Relaxed structures: Ag2CdSiSTe3

In Ag2CdSiSTe3, every Cd atom was replaced by Zn or Hg. Each began in the structure of Ag2CdSiSTe3, and the atoms and the lattice relaxed within its symmetry.

Ag2CdSiSTe3 (Cm), relaxed in PBEsol+U (VASP):
{"group": "Cm", "cell": {"a": 8.518, "b": 8.691, "c": 7.323, "beta": 124.37}, "sites": [["Ag", "4b", 0.0017, 0.2232, 0.9977], ["Cd", "2a", 0.0016, 0.5, 0.5318], ["S", "2a", 0.3781, 0.5, 0.7432], ["Si", "2a", 0.4837, 0.5, 0.536], ["Te", "2a", 0.3468, 0, 0.791], ["Te", "4b", 0.3831, 0.2716, 0.278]]}

Ag2CdSiSTe3 (Cm), relaxed in r2SCAN+SOC (our DFT code):
{"group": "Cm", "cell": {"a": 8.566, "b": 8.753, "c": 7.448, "beta": 123.96}, "sites": [["Ag", "4b", 0.4998, 0.2776, 0.9987], ["Cd", "2a", 0.0039, 0.5, 0.5314], ["S", "2a", 0.3791, 0.5, 0.7372], ["Si", "2a", 0.4856, 0.5, 0.5355], ["Te", "2a", 0.3445, 0, 0.7854], ["Te", "4b", 0.3836, 0.2729, 0.2832]]}

Ag2CdSiSTe3 (Cm), relaxed in TM (VASP):
{"group": "Cm", "cell": {"a": 8.509, "b": 8.677, "c": 7.259, "beta": 124.33}, "sites": [["Ag", "4b", 0.0233, 0.2185, 0.991], ["Cd", "2a", 0.4662, 0, 0.5282], ["S", "2a", 0.3549, 0.5, 0.7278], ["Si", "2a", 0.475, 0.5, 0.538], ["Te", "2a", 0.3361, 0, 0.8107], ["Te", "4b", 0.4005, 0.2736, 0.2832]]}

Ag2CdSiSTe3 (Cm), relaxed in HSE06 (our DFT code):
{"group": "Cm", "cell": {"a": 8.561, "b": 8.762, "c": 7.477, "beta": 123.78}, "sites": [["Ag", "4b", 0.4974, 0.2756, 0.9995], ["Cd", "2a", 0.0063, 0.5, 0.5293], ["S", "2a", 0.3815, 0.5, 0.7373], ["Si", "2a", 0.4872, 0.5, 0.5356], ["Te", "2a", 0.3436, 0, 0.7804], ["Te", "4b", 0.3832, 0.274, 0.2857]]}

Ag2CdSiSTe3 (Cm), relaxed in B3LYP (VASP):
{"group": "Cm", "cell": {"a": 8.743, "b": 8.91, "c": 7.625, "beta": 123.78}, "sites": [["Ag", "4b", 0.4966, 0.2734, 0.0015], ["Cd", "2a", 0.0054, 0.5, 0.526], ["S", "2a", 0.3842, 0.5, 0.7361], ["Si", "2a", 0.4882, 0.5, 0.5373], ["Te", "2a", 0.3426, 0, 0.7764], ["Te", "4b", 0.383, 0.2749, 0.2872]]}

Ag2CdSiSTe3 (Cm), relaxed in rev-vdW-DF2 (CP2K):
{"group": "Cm", "cell": {"a": 8.652, "b": 8.844, "c": 7.475, "beta": 123.99}, "sites": [["Ag", "4b", 0.0096, 0.2181, 0.9947], ["Cd", "2a", 0.4879, 0, 0.5311], ["S", "2a", 0.3694, 0.5, 0.7331], ["Si", "2a", 0.4807, 0.5, 0.5369], ["Te", "2a", 0.3412, 0, 0.7979], ["Te", "4b", 0.3906, 0.2733, 0.2824]]}

Ag2ZnSiSTe3 (Cm), relaxed in PBEsol+U (VASP):
{"group": "Cm", "cell": {"a": 8.165, "b": 8.378, "c": 7.376, "beta": 122.95}, "sites": [["Ag", "4b", 0.4935, 0.279, 0.9993], ["S", "2a", 0.3645, 0.5, 0.7338], ["Si", "2a", 0.4842, 0.5, 0.5324], ["Te", "2a", 0.3576, 0, 0.7736], ["Te", "4b", 0.385, 0.2576, 0.2902], ["Zn", "2a", 0.0165, 0.5, 0.5346]]}

Ag2ZnSiSTe3 (Cm), relaxed in r2SCAN+SOC (our DFT code):
{"group": "Cm", "cell": {"a": 8.207, "b": 8.418, "c": 7.515, "beta": 122.41}, "sites": [["Ag", "4b", 0.4935, 0.2807, 0.0005], ["S", "2a", 0.3649, 0.5, 0.7278], ["Si", "2a", 0.486, 0.5, 0.5329], ["Te", "2a", 0.3554, 0, 0.771], ["Te", "4b", 0.3864, 0.2598, 0.2941], ["Zn", "2a", 0.014, 0.5, 0.5324]]}

Ag2ZnSiSTe3 (Cm), relaxed in TM (VASP):
{"group": "Cm", "cell": {"a": 8.101, "b": 8.299, "c": 7.401, "beta": 121.84}, "sites": [["Ag", "4b", 0.0159, 0.2115, 0.9981], ["S", "2a", 0.3448, 0.5, 0.7203], ["Si", "2a", 0.4748, 0.5, 0.5314], ["Te", "2a", 0.3441, 0, 0.7845], ["Te", "4b", 0.3984, 0.2591, 0.2929], ["Zn", "2a", 0.4873, 0, 0.535]]}

Ag2ZnSiSTe3 (Cm), relaxed in B3LYP (VASP):
{"group": "Cm", "cell": {"a": 8.41, "b": 8.606, "c": 7.668, "beta": 122.47}, "sites": [["Ag", "4b", 0.4923, 0.2742, 0.0022], ["S", "2a", 0.3695, 0.5, 0.7272], ["Si", "2a", 0.4872, 0.5, 0.5348], ["Te", "2a", 0.3514, 0, 0.7647], ["Te", "4b", 0.3865, 0.2628, 0.2971], ["Zn", "2a", 0.0141, 0.5, 0.528]]}

Ag2HgSiSTe3 (Cm), relaxed in PBEsol (our DFT code):
{"group": "Cm", "cell": {"a": 8.846, "b": 8.648, "c": 7.279, "beta": 126.16}, "sites": [["Ag", "4b", 0.0218, 0.219, 0.0034], ["Hg", "2a", 0.4331, 0, 0.4962], ["S", "2a", 0.374, 0.5, 0.7358], ["Si", "2a", 0.4895, 0.5, 0.5517], ["Te", "2a", 0.3481, 0, 0.8094], ["Te", "4b", 0.3957, 0.2755, 0.2767]]}

Ag2HgSiSTe3 (Cm), relaxed in PBEsol+U (VASP):
{"group": "Cm", "cell": {"a": 8.873, "b": 8.649, "c": 7.276, "beta": 126.26}, "sites": [["Ag", "4b", 0.0226, 0.2192, 0.004], ["Hg", "2a", 0.4303, 0, 0.4943], ["S", "2a", 0.3746, 0.5, 0.7361], ["Si", "2a", 0.4899, 0.5, 0.5527], ["Te", "2a", 0.3483, 0, 0.8103], ["Te", "4b", 0.3958, 0.2758, 0.2759]]}

Ag2HgSiSTe3 (Cm), relaxed in r2SCAN+SOC (our DFT code):
{"group": "Cm", "cell": {"a": 9.072, "b": 8.664, "c": 7.411, "beta": 126.22}, "sites": [["Ag", "4b", 0.4739, 0.2806, 0.9911], ["Hg", "2a", 0.0848, 0.5, 0.5137], ["S", "2a", 0.1178, 0, 0.267], ["Si", "2a", 0.0075, 0, 0.4472], ["Te", "2a", 0.1568, 0.5, 0.1976], ["Te", "4b", 0.1027, 0.2246, 0.7196]]}

Ag2HgSiSTe3 (Cm), relaxed in TM (VASP):
{"group": "Cm", "cell": {"a": 9.063, "b": 8.547, "c": 7.253, "beta": 127.97}, "sites": [["Ag", "4b", 0.4593, 0.2939, 0.9914], ["Hg", "2a", 0.1156, 0.5, 0.5225], ["S", "2a", 0.1457, 0, 0.293], ["Si", "2a", 0.0103, 0, 0.4441], ["Te", "2a", 0.1527, 0.5, 0.1717], ["Te", "4b", 0.0887, 0.2269, 0.7163]]}

Ag2HgSiSTe3 (Cm), relaxed in B3LYP (VASP):
{"group": "Cm", "cell": {"a": 9.456, "b": 8.861, "c": 7.593, "beta": 126.09}, "sites": [["Ag", "4b", 0.479, 0.271, 0.9865], ["Hg", "2a", 0.0854, 0.5, 0.5216], ["S", "2a", 0.0929, 0, 0.2532], ["Si", "2a", 0.0015, 0, 0.4452], ["Te", "2a", 0.163, 0.5, 0.2131], ["Te", "4b", 0.1098, 0.2207, 0.7204]]}

Ag2HgSiSTe3 (Cm), relaxed in rev-vdW-DF2 (CP2K):
{"group": "Cm", "cell": {"a": 9.034, "b": 8.797, "c": 7.432, "beta": 126.31}, "sites": [["Ag", "4b", 0.4733, 0.2861, 0.002], ["Hg", "2a", 0.0729, 0.5, 0.4964], ["S", "2a", 0.1345, 0, 0.2778], ["Si", "2a", 0.0141, 0, 0.4501], ["Te", "2a", 0.157, 0.5, 0.1825], ["Te", "4b", 0.0976, 0.2249, 0.718]]}

Ag2ZnSiSTe3 (Cm), held on the lattice of Ag2CdSiSTe3, relaxed in r2SCAN (our DFT code):
{"group": "Cm", "cell": {"a": 8.566, "b": 8.751, "c": 7.447, "beta": 123.96}, "sites": [["Ag", "4b", 0.4949, 0.2752, 0.0004], ["S", "2a", 0.3692, 0.5, 0.7311], ["Si", "2a", 0.4862, 0.5, 0.5362], ["Te", "2a", 0.3512, 0, 0.7704], ["Te", "4b", 0.3859, 0.2627, 0.2934], ["Zn", "2a", 0.0114, 0.5, 0.5279]]}

Ag2ZnSiSTe3 (Cm), held on the lattice of Ag2CdSiSTe3, relaxed in PBEsol (our DFT code):
{"group": "Cm", "cell": {"a": 8.507, "b": 8.686, "c": 7.323, "beta": 124.33}, "sites": [["Ag", "4b", 0.4952, 0.2747, 0.9994], ["S", "2a", 0.3693, 0.5, 0.738], ["Si", "2a", 0.485, 0.5, 0.5359], ["Te", "2a", 0.354, 0, 0.7737], ["Te", "4b", 0.3838, 0.261, 0.2884], ["Zn", "2a", 0.0136, 0.5, 0.5301]]}

Ag2ZnSiSTe3 (Cm), held on the lattice of Ag2CdSiSTe3, relaxed in PBEsol+U (VASP):
{"group": "Cm", "cell": {"a": 8.517, "b": 8.691, "c": 7.323, "beta": 124.37}, "sites": [["Ag", "4b", 0.4943, 0.2741, 0.9996], ["S", "2a", 0.3689, 0.5, 0.7376], ["Si", "2a", 0.4849, 0.5, 0.5355], ["Te", "2a", 0.3541, 0, 0.7725], ["Te", "4b", 0.3833, 0.26, 0.2886], ["Zn", "2a", 0.0168, 0.5, 0.5313]]}

Ag2ZnSiSTe3 (Cm), held on the lattice of Ag2CdSiSTe3, relaxed in r2SCAN+SOC (our DFT code):
{"group": "Cm", "cell": {"a": 8.566, "b": 8.753, "c": 7.448, "beta": 123.96}, "sites": [["Ag", "4b", 0.4947, 0.2753, 0.0002], ["S", "2a", 0.3692, 0.5, 0.7312], ["Si", "2a", 0.4862, 0.5, 0.5363], ["Te", "2a", 0.3517, 0, 0.7706], ["Te", "4b", 0.3857, 0.2624, 0.2932], ["Zn", "2a", 0.0121, 0.5, 0.5283]]}

Ag2ZnSiSTe3 (Cm), held on the lattice of Ag2CdSiSTe3, relaxed in HSE06 (our DFT code):
{"group": "Cm", "cell": {"a": 8.56, "b": 8.762, "c": 7.477, "beta": 123.78}, "sites": [["Ag", "4b", 0.4937, 0.2731, 0.0008], ["S", "2a", 0.3715, 0.5, 0.7309], ["Si", "2a", 0.4872, 0.5, 0.536], ["Te", "2a", 0.3489, 0, 0.7672], ["Te", "4b", 0.386, 0.2644, 0.2953], ["Zn", "2a", 0.0128, 0.5, 0.5269]]}

Ag2ZnSiSTe3 (Cm), held on the lattice of Ag2CdSiSTe3, relaxed in B3LYP (VASP):
{"group": "Cm", "cell": {"a": 8.744, "b": 8.91, "c": 7.626, "beta": 123.77}, "sites": [["Ag", "4b", 0.4952, 0.271, 0.0028], ["S", "2a", 0.3745, 0.5, 0.7292], ["Si", "2a", 0.4883, 0.5, 0.5388], ["Te", "2a", 0.348, 0, 0.7659], ["Te", "4b", 0.3874, 0.2655, 0.2964], ["Zn", "2a", 0.0039, 0.5, 0.5209]]}
